Relaxed structures: LiAlSn2O6

One point defect at a time was put into LiAlSn2O6: Li vacancy; Sn vacancy (site 1 of 2); Li-on-Sn antisite (site 1 of 2). The perfect cell has 40 atoms. Its lattice was held, and the atoms relaxed.

A neutral Li vacancy in LiAlSn2O6 (R3), 40-atom cell, spin-polarized, relaxed in PBEsol (VASP):
{"group": "R3", "cell": {"a": 10.39, "c": 13.613}, "sites": [["Al", "3a", 0, 0, 0.3506], ["Al", "9b", 0.1654, 0.8319, 0.6839], ["Li", "9b", 0.0024, 0.5007, 0.6328], ["O", "9b", 0.0013, 0.3186, 0.0852], ["O", "9b", 0.0021, 0.8201, 0.0851], ["O", "9b", 0.0087, 0.1472, 0.255], ["O", "9b", 0.0094, 0.6482, 0.2553], ["O", "9b", 0.016, 0.8444, 0.7541], ["O", "9b", 0.0207, 0.2051, 0.5888], ["O", "9b", 0.1671, 0.1515, 0.4196], ["O", "9b", 0.1787, 0.4835, 0.5875], ["Sn", "3a", 0, 0, 0.1423], ["Sn", "3a", 0, 0, 0.8449], ["Sn", "9b", 0.0003, 0.5009, 0.8536], ["Sn", "9b", 0.0005, 0.5002, 0.142]]}

A neutral Sn vacancy (site 1 of 2) in LiAlSn2O6 (R3), 40-atom cell, spin-polarized, relaxed in PBEsol (VASP):
{"group": "R3", "cell": {"a": 10.39, "c": 13.613}, "sites": [["Al", "3a", 0, 0, 0.3538], ["Al", "9b", 0.1694, 0.8282, 0.6852], ["Li", "3a", 0, 0, 0.6756], ["Li", "9b", 0.1686, 0.8309, 0.9651], ["O", "9b", 0.0015, 0.6467, 0.2498], ["O", "9b", 0.0051, 0.8252, 0.0828], ["O", "9b", 0.0126, 0.1493, 0.2558], ["O", "9b", 0.0148, 0.3476, 0.7545], ["O", "9b", 0.0176, 0.8422, 0.738], ["O", "9b", 0.0231, 0.2088, 0.5881], ["O", "9b", 0.1556, 0.464, 0.5919], ["O", "9b", 0.1652, 0.1558, 0.4219], ["Sn", "3a", 0, 0, 0.1452], ["Sn", "9b", 0.1668, 0.8317, 0.1841], ["Sn", "9b", 0.1739, 0.8224, 0.4733]]}

A neutral Li-on-Sn antisite (site 1 of 2) in LiAlSn2O6 (R3), 40-atom cell, relaxed in PBEsol (VASP):
{"group": "R3", "cell": {"a": 10.39, "c": 13.613}, "sites": [["Al", "3a", 0, 0, 0.3525], ["Al", "9b", 0.1679, 0.8296, 0.6834], ["Li", "3a", 0, 0, 0.6592], ["Li", "3a", 0, 0, 0.8539], ["Li", "9b", 0.0043, 0.5015, 0.63], ["O", "9b", 0.0042, 0.8223, 0.0846], ["O", "9b", 0.0056, 0.6488, 0.2522], ["O", "9b", 0.01, 0.1484, 0.2552], ["O", "9b", 0.0145, 0.3474, 0.7539], ["O", "9b", 0.0199, 0.8482, 0.7446], ["O", "9b", 0.0219, 0.2019, 0.5883], ["O", "9b", 0.1651, 0.1555, 0.4211], ["O", "9b", 0.174, 0.4772, 0.591], ["Sn", "3a", 0, 0, 0.1433], ["Sn", "9b", 0.1676, 0.3355, 0.185], ["Sn", "9b", 0.172, 0.8236, 0.4746]]}
